Relaxed structures: ScInW2N6

Biaxial strain was applied to ScInW2N6 in the (100) plane. Positive strain is tensile. Indices refer to the conventional cell of the ordered crystal (Pm). The atoms and the rest of the lattice relaxed, so that the only stress is the imposed one.

ScInW2N6 (Pm), relaxed in HSE06 (our DFT code):
{"group": "Pm", "cell": {"a": 5.339, "b": 3.492, "c": 7.942, "beta": 107.85}, "sites": [["In", "1b", 0.051, 0.5, 0.3294], ["N", "1a", 0.212, 0, 0.2305], ["N", "1a", 0.3752, 0, 0.8859], ["N", "1a", 0.783, 0, 0.3959], ["N", "1b", 0.2052, 0.5, 0.6111], ["N", "1b", 0.6122, 0.5, 0.1069], ["N", "1b", 0.7827, 0.5, 0.762], ["Sc", "1a", 0.9723, 0, 0.6766], ["W", "1a", 0.5226, 0, 0.1834], ["W", "1b", 0.4839, 0.5, 0.8184]]}

ScInW2N6 (Pm), relaxed in LDA (VASP):
{"group": "Pm", "cell": {"a": 5.281, "b": 3.475, "c": 7.879, "beta": 108.05}, "sites": [["In", "1b", 0.0453, 0.5, 0.3274], ["N", "1a", 0.1962, 0, 0.2244], ["N", "1a", 0.3785, 0, 0.8865], ["N", "1a", 0.7781, 0, 0.4005], ["N", "1b", 0.2097, 0.5, 0.6083], ["N", "1b", 0.612, 0.5, 0.1076], ["N", "1b", 0.7974, 0.5, 0.7647], ["Sc", "1a", 0.9758, 0, 0.6787], ["W", "1a", 0.5167, 0, 0.1828], ["W", "1b", 0.4902, 0.5, 0.819]]}

ScInW2N6 (Pm), relaxed in vdW-DF3-opt2 (Quantum ESPRESSO):
{"group": "Pm", "cell": {"a": 5.332, "b": 3.517, "c": 7.947, "beta": 108.46}, "sites": [["In", "1b", 0.0463, 0.5, 0.3252], ["N", "1a", 0.1915, 0, 0.2192], ["N", "1a", 0.382, 0, 0.8858], ["N", "1a", 0.7722, 0, 0.4027], ["N", "1b", 0.2108, 0.5, 0.6072], ["N", "1b", 0.6119, 0.5, 0.1091], ["N", "1b", 0.8006, 0.5, 0.768], ["Sc", "1a", 0.9768, 0, 0.6802], ["W", "1a", 0.5153, 0, 0.1836], ["W", "1b", 0.4926, 0.5, 0.8189]]}

ScInW2N6 (Pm), relaxed in HSEsol (our DFT code):
{"group": "Pm", "cell": {"a": 5.291, "b": 3.48, "c": 7.877, "beta": 108.1}, "sites": [["In", "1b", 0.0471, 0.5, 0.3277], ["N", "1a", 0.2042, 0, 0.2272], ["N", "1a", 0.3789, 0, 0.8863], ["N", "1a", 0.7801, 0, 0.3973], ["N", "1b", 0.2077, 0.5, 0.6099], ["N", "1b", 0.611, 0.5, 0.1076], ["N", "1b", 0.79, 0.5, 0.7645], ["Sc", "1a", 0.9748, 0, 0.6776], ["W", "1a", 0.5186, 0, 0.1828], ["W", "1b", 0.4878, 0.5, 0.819]]}

ScInW2N6 (Pm), -1% biaxial strain in the (100) plane, relaxed in HSE06 (our DFT code):
{"group": "Pm", "cell": {"a": 5.378, "b": 3.459, "c": 7.862, "beta": 107.08}, "sites": [["In", "1b", 0.0495, 0.5, 0.3284], ["N", "1a", 0.216, 0, 0.2319], ["N", "1a", 0.3711, 0, 0.8868], ["N", "1a", 0.7833, 0, 0.397], ["N", "1b", 0.2056, 0.5, 0.6105], ["N", "1b", 0.6169, 0.5, 0.1063], ["N", "1b", 0.7789, 0.5, 0.7595], ["Sc", "1a", 0.9723, 0, 0.678], ["W", "1a", 0.5253, 0, 0.185], ["W", "1b", 0.481, 0.5, 0.8166]]}

ScInW2N6 (Pm), -1% biaxial strain in the (100) plane, relaxed in PBEsol (our DFT code):
{"group": "Pm", "cell": {"a": 5.366, "b": 3.446, "c": 7.869, "beta": 106.84}, "sites": [["In", "1b", 0.0479, 0.5, 0.3287], ["N", "1a", 0.2104, 0, 0.2293], ["N", "1a", 0.3693, 0, 0.8871], ["N", "1a", 0.7818, 0, 0.3996], ["N", "1b", 0.2081, 0.5, 0.6095], ["N", "1b", 0.6176, 0.5, 0.1056], ["N", "1b", 0.7843, 0.5, 0.7596], ["Sc", "1a", 0.9733, 0, 0.679], ["W", "1a", 0.525, 0, 0.185], ["W", "1b", 0.4822, 0.5, 0.8166]]}

ScInW2N6 (Pm), -1% biaxial strain in the (100) plane, relaxed in r2SCAN (our DFT code):
{"group": "Pm", "cell": {"a": 5.383, "b": 3.462, "c": 7.876, "beta": 106.99}, "sites": [["In", "1b", 0.0465, 0.5, 0.3276], ["N", "1a", 0.2114, 0, 0.2296], ["N", "1a", 0.3713, 0, 0.8866], ["N", "1a", 0.7813, 0, 0.3986], ["N", "1b", 0.209, 0.5, 0.6093], ["N", "1b", 0.6184, 0.5, 0.1075], ["N", "1b", 0.7833, 0.5, 0.7606], ["Sc", "1a", 0.9727, 0, 0.6785], ["W", "1a", 0.5239, 0, 0.1853], ["W", "1b", 0.4823, 0.5, 0.8163]]}

ScInW2N6 (Pm), -1% biaxial strain in the (100) plane, relaxed in LDA (VASP):
{"group": "Pm", "cell": {"a": 5.326, "b": 3.44, "c": 7.8, "beta": 107.2}, "sites": [["In", "1b", 0.0433, 0.5, 0.3264], ["N", "1a", 0.2011, 0, 0.2262], ["N", "1a", 0.3734, 0, 0.8874], ["N", "1a", 0.7783, 0, 0.4018], ["N", "1b", 0.2104, 0.5, 0.6075], ["N", "1b", 0.6179, 0.5, 0.1071], ["N", "1b", 0.7927, 0.5, 0.7619], ["Sc", "1a", 0.9762, 0, 0.6801], ["W", "1a", 0.5198, 0, 0.1846], ["W", "1b", 0.4869, 0.5, 0.817]]}

ScInW2N6 (Pm), -1% biaxial strain in the (100) plane, relaxed in vdW-DF3-opt2 (Quantum ESPRESSO):
{"group": "Pm", "cell": {"a": 5.377, "b": 3.482, "c": 7.865, "beta": 107.64}, "sites": [["In", "1b", 0.0439, 0.5, 0.3241], ["N", "1a", 0.1962, 0, 0.2209], ["N", "1a", 0.3772, 0, 0.8865], ["N", "1a", 0.7724, 0, 0.4041], ["N", "1b", 0.2116, 0.5, 0.6063], ["N", "1b", 0.6175, 0.5, 0.1087], ["N", "1b", 0.7962, 0.5, 0.7654], ["Sc", "1a", 0.9774, 0, 0.6816], ["W", "1a", 0.5181, 0, 0.1855], ["W", "1b", 0.4895, 0.5, 0.8169]]}

ScInW2N6 (Pm), -1% biaxial strain in the (100) plane, relaxed in HSEsol (our DFT code):
{"group": "Pm", "cell": {"a": 5.334, "b": 3.445, "c": 7.798, "beta": 107.29}, "sites": [["In", "1b", 0.0453, 0.5, 0.3267], ["N", "1a", 0.2087, 0, 0.229], ["N", "1a", 0.3742, 0, 0.8871], ["N", "1a", 0.7803, 0, 0.3986], ["N", "1b", 0.2081, 0.5, 0.6092], ["N", "1b", 0.6165, 0.5, 0.1071], ["N", "1b", 0.7855, 0.5, 0.7617], ["Sc", "1a", 0.975, 0, 0.679], ["W", "1a", 0.5215, 0, 0.1846], ["W", "1b", 0.4847, 0.5, 0.8171]]}

ScInW2N6 (Pm), -2% biaxial strain in the (100) plane, relaxed in HSE06 (our DFT code):
{"group": "Pm", "cell": {"a": 5.419, "b": 3.424, "c": 7.783, "beta": 106.24}, "sites": [["In", "1b", 0.048, 0.5, 0.3273], ["N", "1a", 0.2206, 0, 0.2338], ["N", "1a", 0.3664, 0, 0.8879], ["N", "1a", 0.7838, 0, 0.3982], ["N", "1b", 0.206, 0.5, 0.6098], ["N", "1b", 0.6222, 0.5, 0.1055], ["N", "1b", 0.7746, 0.5, 0.7567], ["Sc", "1a", 0.9722, 0, 0.6793], ["W", "1a", 0.5285, 0, 0.1867], ["W", "1b", 0.4778, 0.5, 0.8147]]}

ScInW2N6 (Pm), -2% biaxial strain in the (100) plane, relaxed in PBEsol (our DFT code):
{"group": "Pm", "cell": {"a": 5.408, "b": 3.411, "c": 7.789, "beta": 105.95}, "sites": [["In", "1b", 0.0462, 0.5, 0.3277], ["N", "1a", 0.2156, 0, 0.2313], ["N", "1a", 0.3642, 0, 0.8882], ["N", "1a", 0.7823, 0, 0.4008], ["N", "1b", 0.2085, 0.5, 0.6087], ["N", "1b", 0.6235, 0.5, 0.1048], ["N", "1b", 0.7795, 0.5, 0.7567], ["Sc", "1a", 0.9732, 0, 0.6804], ["W", "1a", 0.5285, 0, 0.1868], ["W", "1b", 0.4785, 0.5, 0.8146]]}

ScInW2N6 (Pm), -2% biaxial strain in the (100) plane, relaxed in r2SCAN (our DFT code):
{"group": "Pm", "cell": {"a": 5.424, "b": 3.427, "c": 7.796, "beta": 106.13}, "sites": [["In", "1b", 0.0449, 0.5, 0.3265], ["N", "1a", 0.2164, 0, 0.2316], ["N", "1a", 0.3663, 0, 0.8876], ["N", "1a", 0.7819, 0, 0.3998], ["N", "1b", 0.2094, 0.5, 0.6085], ["N", "1b", 0.6238, 0.5, 0.1067], ["N", "1b", 0.7787, 0.5, 0.7579], ["Sc", "1a", 0.9725, 0, 0.68], ["W", "1a", 0.5273, 0, 0.1871], ["W", "1b", 0.4787, 0.5, 0.8143]]}

ScInW2N6 (Pm), -2% biaxial strain in the (100) plane, relaxed in LDA (VASP):
{"group": "Pm", "cell": {"a": 5.37, "b": 3.405, "c": 7.72, "beta": 106.34}, "sites": [["In", "1b", 0.0411, 0.5, 0.3254], ["N", "1a", 0.206, 0, 0.228], ["N", "1a", 0.3685, 0, 0.8884], ["N", "1a", 0.7784, 0, 0.4031], ["N", "1b", 0.2111, 0.5, 0.6067], ["N", "1b", 0.6236, 0.5, 0.1064], ["N", "1b", 0.7881, 0.5, 0.7591], ["Sc", "1a", 0.9766, 0, 0.6816], ["W", "1a", 0.5229, 0, 0.1865], ["W", "1b", 0.4836, 0.5, 0.815]]}

ScInW2N6 (Pm), -2% biaxial strain in the (100) plane, relaxed in vdW-DF3-opt2 (Quantum ESPRESSO):
{"group": "Pm", "cell": {"a": 5.42, "b": 3.447, "c": 7.785, "beta": 106.79}, "sites": [["In", "1b", 0.0414, 0.5, 0.3229], ["N", "1a", 0.2012, 0, 0.2228], ["N", "1a", 0.3723, 0, 0.8874], ["N", "1a", 0.7727, 0, 0.4055], ["N", "1b", 0.2124, 0.5, 0.6053], ["N", "1b", 0.6229, 0.5, 0.108], ["N", "1b", 0.7919, 0.5, 0.7629], ["Sc", "1a", 0.9779, 0, 0.683], ["W", "1a", 0.5211, 0, 0.1874], ["W", "1b", 0.4863, 0.5, 0.8148]]}

ScInW2N6 (Pm), -2% biaxial strain in the (100) plane, relaxed in HSEsol (our DFT code):
{"group": "Pm", "cell": {"a": 5.376, "b": 3.41, "c": 7.718, "beta": 106.46}, "sites": [["In", "1b", 0.0436, 0.5, 0.3256], ["N", "1a", 0.2133, 0, 0.2307], ["N", "1a", 0.3695, 0, 0.8881], ["N", "1a", 0.7806, 0, 0.3999], ["N", "1b", 0.2086, 0.5, 0.6085], ["N", "1b", 0.6219, 0.5, 0.1064], ["N", "1b", 0.7812, 0.5, 0.7589], ["Sc", "1a", 0.9752, 0, 0.6804], ["W", "1a", 0.5246, 0, 0.1864], ["W", "1b", 0.4815, 0.5, 0.8151]]}

ScInW2N6 (Pm), -3% biaxial strain in the (100) plane, relaxed in HSE06 (our DFT code):
{"group": "Pm", "cell": {"a": 5.459, "b": 3.389, "c": 7.703, "beta": 105.37}, "sites": [["In", "1b", 0.0467, 0.5, 0.3263], ["N", "1a", 0.2256, 0, 0.2359], ["N", "1a", 0.3615, 0, 0.8891], ["N", "1a", 0.7846, 0, 0.3993], ["N", "1b", 0.2061, 0.5, 0.6091], ["N", "1b", 0.6274, 0.5, 0.1044], ["N", "1b", 0.77, 0.5, 0.7538], ["Sc", "1a", 0.9719, 0, 0.6808], ["W", "1a", 0.532, 0, 0.1885], ["W", "1b", 0.4742, 0.5, 0.8127]]}

ScInW2N6 (Pm), -3% biaxial strain in the (100) plane, relaxed in PBEsol (our DFT code):
{"group": "Pm", "cell": {"a": 5.45, "b": 3.377, "c": 7.71, "beta": 105.01}, "sites": [["In", "1b", 0.0446, 0.5, 0.3267], ["N", "1a", 0.2211, 0, 0.2336], ["N", "1a", 0.3589, 0, 0.8895], ["N", "1a", 0.7829, 0, 0.402], ["N", "1b", 0.2088, 0.5, 0.6079], ["N", "1b", 0.6292, 0.5, 0.1036], ["N", "1b", 0.7745, 0.5, 0.7536], ["Sc", "1a", 0.973, 0, 0.6819], ["W", "1a", 0.5323, 0, 0.1886], ["W", "1b", 0.4746, 0.5, 0.8126]]}

ScInW2N6 (Pm), -3% biaxial strain in the (100) plane, relaxed in r2SCAN (our DFT code):
{"group": "Pm", "cell": {"a": 5.465, "b": 3.392, "c": 7.716, "beta": 105.23}, "sites": [["In", "1b", 0.0436, 0.5, 0.3255], ["N", "1a", 0.2218, 0, 0.2339], ["N", "1a", 0.3611, 0, 0.8888], ["N", "1a", 0.7828, 0, 0.401], ["N", "1b", 0.2096, 0.5, 0.6076], ["N", "1b", 0.6292, 0.5, 0.1055], ["N", "1b", 0.7739, 0.5, 0.755], ["Sc", "1a", 0.9722, 0, 0.6815], ["W", "1a", 0.531, 0, 0.189], ["W", "1b", 0.4748, 0.5, 0.8122]]}

ScInW2N6 (Pm), -3% biaxial strain in the (100) plane, relaxed in LDA (VASP):
{"group": "Pm", "cell": {"a": 5.413, "b": 3.371, "c": 7.641, "beta": 105.46}, "sites": [["In", "1b", 0.039, 0.5, 0.3242], ["N", "1a", 0.211, 0, 0.2299], ["N", "1a", 0.3636, 0, 0.8895], ["N", "1a", 0.7787, 0, 0.4045], ["N", "1b", 0.2117, 0.5, 0.6057], ["N", "1b", 0.6291, 0.5, 0.1054], ["N", "1b", 0.7835, 0.5, 0.7562], ["Sc", "1a", 0.977, 0, 0.6832], ["W", "1a", 0.5262, 0, 0.1885], ["W", "1b", 0.4802, 0.5, 0.813]]}

ScInW2N6 (Pm), -3% biaxial strain in the (100) plane, relaxed in vdW-DF3-opt2 (Quantum ESPRESSO):
{"group": "Pm", "cell": {"a": 5.463, "b": 3.412, "c": 7.705, "beta": 105.9}, "sites": [["In", "1b", 0.0389, 0.5, 0.3217], ["N", "1a", 0.2064, 0, 0.225], ["N", "1a", 0.3672, 0, 0.8884], ["N", "1a", 0.7733, 0, 0.4069], ["N", "1b", 0.2132, 0.5, 0.6043], ["N", "1b", 0.6281, 0.5, 0.107], ["N", "1b", 0.7875, 0.5, 0.7602], ["Sc", "1a", 0.9783, 0, 0.6846], ["W", "1a", 0.5243, 0, 0.1894], ["W", "1b", 0.4828, 0.5, 0.8126]]}

ScInW2N6 (Pm), -3% biaxial strain in the (100) plane, relaxed in HSEsol (our DFT code):
{"group": "Pm", "cell": {"a": 5.418, "b": 3.376, "c": 7.639, "beta": 105.61}, "sites": [["In", "1b", 0.0418, 0.5, 0.3244], ["N", "1a", 0.2182, 0, 0.2327], ["N", "1a", 0.3647, 0, 0.8892], ["N", "1a", 0.7811, 0, 0.4012], ["N", "1b", 0.2089, 0.5, 0.6076], ["N", "1b", 0.6271, 0.5, 0.1054], ["N", "1b", 0.7767, 0.5, 0.7561], ["Sc", "1a", 0.9754, 0, 0.682], ["W", "1a", 0.5279, 0, 0.1883], ["W", "1b", 0.4782, 0.5, 0.813]]}

ScInW2N6 (Pm), -3% biaxial strain in the (100) plane, other dimensions held, relaxed in HSE06 (our DFT code):
{"group": "Pm", "cell": {"a": 5.322, "b": 3.389, "c": 7.704, "beta": 107.39}, "sites": [["In", "1b", 0.039, 0.5, 0.3219], ["N", "1a", 0.1953, 0, 0.2188], ["N", "1a", 0.374, 0, 0.8877], ["N", "1a", 0.7671, 0, 0.4053], ["N", "1b", 0.2161, 0.5, 0.6045], ["N", "1b", 0.6253, 0.5, 0.1091], ["N", "1b", 0.7973, 0.5, 0.7677], ["Sc", "1a", 0.9791, 0, 0.6826], ["W", "1a", 0.5167, 0, 0.1865], ["W", "1b", 0.4902, 0.5, 0.816]]}

ScInW2N6 (Pm), -3% biaxial strain in the (100) plane, other dimensions held, relaxed in PBEsol (our DFT code):
{"group": "Pm", "cell": {"a": 5.308, "b": 3.377, "c": 7.711, "beta": 107.2}, "sites": [["In", "1b", 0.0371, 0.5, 0.3224], ["N", "1a", 0.1876, 0, 0.2146], ["N", "1a", 0.3732, 0, 0.8881], ["N", "1a", 0.7643, 0, 0.408], ["N", "1b", 0.2196, 0.5, 0.6031], ["N", "1b", 0.6257, 0.5, 0.1087], ["N", "1b", 0.8045, 0.5, 0.7692], ["Sc", "1a", 0.9807, 0, 0.6834], ["W", "1a", 0.5149, 0, 0.1864], ["W", "1b", 0.4924, 0.5, 0.8162]]}

ScInW2N6 (Pm), -3% biaxial strain in the (100) plane, other dimensions held, relaxed in r2SCAN (our DFT code):
{"group": "Pm", "cell": {"a": 5.326, "b": 3.392, "c": 7.718, "beta": 107.33}, "sites": [["In", "1b", 0.0365, 0.5, 0.3217], ["N", "1a", 0.1902, 0, 0.2161], ["N", "1a", 0.3746, 0, 0.8874], ["N", "1a", 0.7651, 0, 0.4065], ["N", "1b", 0.2199, 0.5, 0.6033], ["N", "1b", 0.6252, 0.5, 0.11], ["N", "1b", 0.8024, 0.5, 0.7697], ["Sc", "1a", 0.9797, 0, 0.6829], ["W", "1a", 0.5145, 0, 0.1865], ["W", "1b", 0.4919, 0.5, 0.8159]]}

ScInW2N6 (Pm), -3% biaxial strain in the (100) plane, other dimensions held, relaxed in LDA (VASP):
{"group": "Pm", "cell": {"a": 5.266, "b": 3.371, "c": 7.643, "beta": 107.54}, "sites": [["In", "1b", 0.0336, 0.5, 0.3208], ["N", "1a", 0.1772, 0, 0.2107], ["N", "1a", 0.3781, 0, 0.888], ["N", "1a", 0.76, 0, 0.41], ["N", "1b", 0.222, 0.5, 0.6013], ["N", "1b", 0.6239, 0.5, 0.1099], ["N", "1b", 0.8143, 0.5, 0.7724], ["Sc", "1a", 0.9842, 0, 0.6843], ["W", "1a", 0.5089, 0, 0.1858], ["W", "1b", 0.4979, 0.5, 0.8168]]}

ScInW2N6 (Pm), -3% biaxial strain in the (100) plane, other dimensions held, relaxed in vdW-DF3-opt2 (Quantum ESPRESSO):
{"group": "Pm", "cell": {"a": 5.317, "b": 3.412, "c": 7.708, "beta": 107.97}, "sites": [["In", "1b", 0.036, 0.5, 0.3184], ["N", "1a", 0.1728, 0, 0.205], ["N", "1a", 0.3823, 0, 0.8873], ["N", "1a", 0.7536, 0, 0.4124], ["N", "1b", 0.2221, 0.5, 0.6003], ["N", "1b", 0.6235, 0.5, 0.1116], ["N", "1b", 0.8172, 0.5, 0.7759], ["Sc", "1a", 0.9849, 0, 0.6858], ["W", "1a", 0.5078, 0, 0.1867], ["W", "1b", 0.5001, 0.5, 0.8166]]}

ScInW2N6 (Pm), -3% biaxial strain in the (100) plane, other dimensions held, relaxed in HSEsol (our DFT code):
{"group": "Pm", "cell": {"a": 5.277, "b": 3.376, "c": 7.641, "beta": 107.58}, "sites": [["In", "1b", 0.0355, 0.5, 0.3207], ["N", "1a", 0.1869, 0, 0.215], ["N", "1a", 0.3778, 0, 0.8878], ["N", "1a", 0.7634, 0, 0.4068], ["N", "1b", 0.2189, 0.5, 0.6032], ["N", "1b", 0.6232, 0.5, 0.1097], ["N", "1b", 0.8053, 0.5, 0.7708], ["Sc", "1a", 0.9823, 0, 0.6835], ["W", "1a", 0.5122, 0, 0.186], ["W", "1b", 0.4945, 0.5, 0.8165]]}
